Relaxed structures: Hf2ZrWC4

Films of Hf2ZrWC4 with (010) faces were cut to different thicknesses. Each has the bulk's composition, and bare surfaces. Indices refer to the conventional cell of the ordered crystal (C2/m). On the hexagonal axes of the simpler crystal in which Zr and W aren't told apart, (010) is of the type {11-20}. The in-plane lattice was held at the bulk's, and all atoms relaxed.

Hf2ZrWC4 (C2/m), relaxed in PBEsol (GPAW):
{"group": "C2/m", "cell": {"a": 10.678, "b": 3.211, "c": 5.56, "beta": 100.11}, "sites": [["C", "4i", 0.1199, 0, 0.3832], ["C", "4i", 0.1231, 0.5, 0.8636], ["Hf", "4i", 0.2468, 0.5, 0.2506], ["W", "2d", 0, 0.5, 0.5], ["Zr", "2a", 0, 0, 0]]}

The (010) surface of Hf2ZrWC4 (C2/m), 4.8 Å film, relaxed in PBEsol (GPAW):
24
Lattice="5.5599 -0.0001 0 -1.8742 10.5125 0 0 0 16.2077" pbc="T T F"
C 4.408 1.17 6.418
C -0.722 9.343 6.418
Hf 1.005 2.627 6.59
C 2.71 3.987 6.597
Zr -0.937 5.256 6.564
C 0.976 6.526 6.597
Hf 2.681 7.885 6.59
W 2.78 0 6.781
Zr 0 0 8.104
C 1.862 1.328 8.104
Hf 3.742 2.645 8.104
C 0.051 3.952 8.104
W 1.843 5.256 8.104
C 3.634 6.561 8.104
Hf -0.056 7.868 8.104
C 1.824 9.184 8.104
W 2.78 0 9.427
Hf 1.005 2.627 9.618
C 2.71 3.987 9.611
Zr -0.937 5.256 9.644
C 0.976 6.526 9.611
Hf 2.681 7.885 9.618
C 4.408 1.17 9.789
C -0.722 9.343 9.789

The (010) surface of Hf2ZrWC4 (C2/m), 6.4 Å film, relaxed in PBEsol (GPAW):
32
Lattice="5.5599 -0.0001 0 -1.8742 10.5125 0 0 0 17.8115" pbc="T T F"
C 4.399 1.125 6.514
C 2.701 3.963 6.546
Zr -0.937 5.256 6.505
C 0.984 6.55 6.546
C -0.713 9.387 6.514
Hf 0.978 2.585 6.595
Hf 2.708 7.927 6.595
W 2.78 0 6.973
W 1.843 5.256 7.86
Hf 3.72 2.645 8.04
C 0.031 3.958 7.959
C 3.655 6.554 7.959
Hf -0.034 7.867 8.04
Zr 0 0 8.119
C 1.846 1.336 8.149
C 1.84 9.176 8.149
C 2.777 3.92 9.663
Zr -0.937 5.256 9.693
C 0.909 6.592 9.663
Hf 0.903 2.611 9.772
Hf 2.783 7.902 9.772
C 4.592 1.298 9.853
C -0.907 9.215 9.853
W 2.78 0 9.951
W 1.843 5.256 10.838
Hf 3.645 2.671 11.216
Hf 0.041 7.842 11.216
Zr 0 0 11.306
C 1.921 1.293 11.266
C 0.224 4.131 11.298
C 3.462 6.381 11.298
C 1.764 9.219 11.266

The (010) surface of Hf2ZrWC4 (C2/m), 8.0 Å film, relaxed in PBEsol (GPAW):
40
Lattice="5.5599 -0.0001 0 -1.8742 10.5125 0 0 0 19.4154" pbc="T T F"
C 4.392 1.158 6.447
C -0.706 9.354 6.447
Zr -0.937 5.256 6.546
Hf 0.998 2.588 6.603
C 2.699 3.983 6.589
C 0.987 6.529 6.589
Hf 2.688 7.925 6.603
W 2.78 0 6.874
W 1.843 5.256 7.924
C 0.04 3.957 7.999
C 3.646 6.556 7.999
Zr 0 0 8.08
C 1.875 1.304 8.126
Hf 3.726 2.652 8.079
Hf -0.04 7.86 8.079
C 1.811 9.208 8.126
W 2.78 0 9.708
C 4.595 1.292 9.708
Hf 0.925 2.656 9.708
C 2.743 3.979 9.708
Zr -0.937 5.256 9.708
C 0.943 6.533 9.708
Hf 2.761 7.857 9.708
C -0.909 9.22 9.708
Zr 0 0 11.335
C 1.875 1.304 11.289
Hf 3.726 2.652 11.337
Hf -0.04 7.86 11.337
C 1.811 9.208 11.289
C 0.04 3.957 11.417
C 3.646 6.556 11.417
W 1.843 5.256 11.492
W 2.78 0 12.542
Hf 0.998 2.588 12.813
C 2.699 3.983 12.827
C 0.987 6.529 12.827
Hf 2.688 7.925 12.813
Zr -0.937 5.256 12.869
C 4.392 1.158 12.968
C -0.706 9.354 12.968
